Relaxed structures: TiPt4Te6Se4

Biaxial strain was applied to TiPt4Te6Se4 in the (0001) plane. Positive strain is tensile. Indices refer to the conventional cell of the ordered crystal (P3m1). The atoms and the rest of the lattice relaxed, so that the only stress is the imposed one.

TiPt4Te6Se4 (P3m1), -1.2% biaxial strain in the (0001) plane, relaxed in rev-vdW-DF2 (VASP):
{"group": "P3m1", "cell": {"a": 3.862, "c": 27.344}, "sites": [["Pt", "1a", 0, 0, 0.0105], ["Pt", "1a", 0, 0, 0.2177], ["Pt", "1a", 0, 0, 0.3958], ["Pt", "1a", 0, 0, 0.5854], ["Se", "1b", "1/3", "2/3", 0.2654], ["Se", "1b", "1/3", "2/3", 0.6316], ["Se", "1c", "2/3", "1/3", 0.3481], ["Se", "1c", "2/3", "1/3", 0.5398], ["Te", "1b", "1/3", "2/3", 0.0642], ["Te", "1b", "1/3", "2/3", 0.4481], ["Te", "1b", "1/3", "2/3", 0.8517], ["Te", "1c", "2/3", "1/3", 0.1654], ["Te", "1c", "2/3", "1/3", 0.7295], ["Te", "1c", "2/3", "1/3", 0.9562], ["Ti", "1a", 0, 0, 0.7906]]}

TiPt4Te6Se4 (P3m1), +1.2% biaxial strain in the (0001) plane, relaxed in rev-vdW-DF2 (VASP):
{"group": "P3m1", "cell": {"a": 3.956, "c": 26.463}, "sites": [["Pt", "1a", 0, 0, 0.0122], ["Pt", "1a", 0, 0, 0.2166], ["Pt", "1a", 0, 0, 0.3958], ["Pt", "1a", 0, 0, 0.5842], ["Se", "1b", "1/3", "2/3", 0.2645], ["Se", "1b", "1/3", "2/3", 0.63], ["Se", "1c", "2/3", "1/3", 0.3482], ["Se", "1c", "2/3", "1/3", 0.5388], ["Te", "1b", "1/3", "2/3", 0.0656], ["Te", "1b", "1/3", "2/3", 0.4476], ["Te", "1b", "1/3", "2/3", 0.8529], ["Te", "1c", "2/3", "1/3", 0.165], ["Te", "1c", "2/3", "1/3", 0.7295], ["Te", "1c", "2/3", "1/3", 0.9581], ["Ti", "1a", 0, 0, 0.7911]]}

TiPt4Te6Se4 (P3m1), +2.4% biaxial strain in the (0001) plane, relaxed in rev-vdW-DF2 (VASP):
{"group": "P3m1", "cell": {"a": 4.003, "c": 26.071}, "sites": [["Pt", "1a", 0, 0, 0.0127], ["Pt", "1a", 0, 0, 0.2164], ["Pt", "1a", 0, 0, 0.3957], ["Pt", "1a", 0, 0, 0.5836], ["Se", "1b", "1/3", "2/3", 0.2643], ["Se", "1b", "1/3", "2/3", 0.6292], ["Se", "1c", "2/3", "1/3", 0.3482], ["Se", "1c", "2/3", "1/3", 0.5383], ["Te", "1b", "1/3", "2/3", 0.066], ["Te", "1b", "1/3", "2/3", 0.4473], ["Te", "1b", "1/3", "2/3", 0.8534], ["Te", "1c", "2/3", "1/3", 0.1652], ["Te", "1c", "2/3", "1/3", 0.7296], ["Te", "1c", "2/3", "1/3", 0.9588], ["Ti", "1a", 0, 0, 0.7913]]}

TiPt4Te6Se4 (P3m1), +2.4% biaxial strain in the (0001) plane, other dimensions held, relaxed in rev-vdW-DF2 (VASP):
{"group": "P3m1", "cell": {"a": 4.003, "c": 26.884}, "sites": [["Pt", "1a", 0, 0, 0.0131], ["Pt", "1a", 0, 0, 0.2173], ["Pt", "1a", 0, 0, 0.3955], ["Pt", "1a", 0, 0, 0.5827], ["Se", "1b", "1/3", "2/3", 0.2641], ["Se", "1b", "1/3", "2/3", 0.6273], ["Se", "1c", "2/3", "1/3", 0.3491], ["Se", "1c", "2/3", "1/3", 0.5385], ["Te", "1b", "1/3", "2/3", 0.065], ["Te", "1b", "1/3", "2/3", 0.446], ["Te", "1b", "1/3", "2/3", 0.8517], ["Te", "1c", "2/3", "1/3", 0.1671], ["Te", "1c", "2/3", "1/3", 0.7309], ["Te", "1c", "2/3", "1/3", 0.9605], ["Ti", "1a", 0, 0, 0.7911]]}
